Crystal record: Al6NAs5 (P3m1)

Al6NAs5 was built from Ga6PAs5 (P3m1; itself made from GaAs by substitution) by replacing Ga by Al, then replacing P by N.

We optimised the atoms and lattice with plane-wave LDA in VASP, keeping the symmetry. For comparison we relaxed it with the machine-learned potential PET-OMat-S.

Computing times, on virtual CPUs of a shared server
Method | k-points | One run
LDA (VASP) | 7×7×1 | 68 s on 1 CPU
PET-OMat-S | n/a | under 1 s on 1 CPU
One run is the wall time to compute the 12-atom cell from scratch, at fixed geometry with those k-points, plus any analysis of its bands, orbitals and charges, which differs between methods.

A machine-learned potential finds that this structure, once disturbed, distorts and gains at least 82 meV per atom.

The crystal is trigonal (P3m1). Its primitive cell in POSCAR format:
Al6NAs5
1.0
3.8544 0 0
-1.9272 3.338 0
0 0 18.9397
N Al As
1 6 5
Direct
0.6667 0.3333 0.456
0 0 0.0047
0.3333 0.6667 0.1802
0.6667 0.3333 0.3573
0 0 0.4797
0.3333 0.6667 0.6538
0.6667 0.3333 0.8292
0 0 0.1331
0.3333 0.6667 0.3085
0 0 0.6074
0.3333 0.6667 0.7823
0.6667 0.3333 0.9577

At 0 K, LDA finds it unstable against strain.

Property | LDA | PET-OMat-S
Band gap (eV) | 0.02 | n/a
Formation energy (eV/atom) | −0.445 | −0.420
Volume per atom (Å³) | 20.31 | 21.25
Highest TO phonon at Γ (cm⁻¹) | 692 | 682

The LDA gap is so narrow that the bands may be crossed or inverted.